RuCo3Ni2Cu2 (P-1)

RuCo3Ni2Cu2 was modelled from RuNi5Cu2 (Immm) by replacing 60% of the Ni by Co in an ordered pattern.

Structure relaxed by r2SCAN in the program VASP. Also run on that structure: vdW-DF2 (VASP). Relaxed separately: PBEsol (VASP) and the machine-learned potential SevenNet-l3i5.

Computing times, on virtual CPUs of a shared Intel Xeon server
Method | k-points | One run
r2SCAN (VASP) | 10×10×10 | not given
r2SCAN (GPAW) | 10×10×10 | 2.6 h on 8 CPUs
PBEsol (VASP) | 10×10×10 | not given
vdW-DF2 (VASP) | 10×10×10 | not given
SevenNet-l3i5 | n/a | under 1 s on 1 CPU
One run is the wall time to compute the 8-atom cell from scratch, at fixed geometry with those k-points, plus any analysis of its bands, orbitals and charges, which differs between methods.

r2SCAN tends to overstate a metal's moments. vdW-DF2 is the second nonlocal van der Waals functional, made for molecules. The density of states is a broadened average over interpolated bands, and can be 20% or more from the value at the Fermi level itself. The spins were started parallel, and another order may lie lower.

data_RuCo3Ni2Cu2
_symmetry_space_group_name_H-M 'P-1'
_symmetry_Int_Tables_number 2
_cell_length_a 5.025
_cell_length_b 5.061
_cell_length_c 5.066
_cell_angle_alpha 119.61
_cell_angle_beta 90.6
_cell_angle_gamma 119.22
loop_
_atom_site_label
_atom_site_fract_x
_atom_site_fract_y
_atom_site_fract_z
Ni1 0 0 0
Ni2 0 0.5 0.5
Co1 0.5 0.5 0
Co2 0.5 0.5 0.5
Co3 0 0.5 0
Cu1 0.5 0 0.5
Cu2 0 0 0.5
Ru1 0.5 0 0

At 0 K, SevenNet-l3i5 finds no imaginary vibration in a supercell of 64 atoms. In r2SCAN it is unstable against its elements.

Property | r2SCAN | PBEsol | SevenNet-l3i5 | vdW-DF2
Formation energy (eV/atom) | 0.134 | 0.163 | 0.127 | n/a
Spin moment per atom (μB) | 1.06 | 0.70 | n/a | 0.69
Volume per atom (Å³) | 11.53 | 11.02 | 11.50 | n/a
Bulk modulus (GPa) | n/a | n/a | 222 | n/a
Density of states within 0.4 eV of E_F (states/eV per atom) | 0.85 | 1.33 | n/a | 1.39

It has no band gap in r2SCAN, and the states at the Fermi level are mainly Co d and Ni d.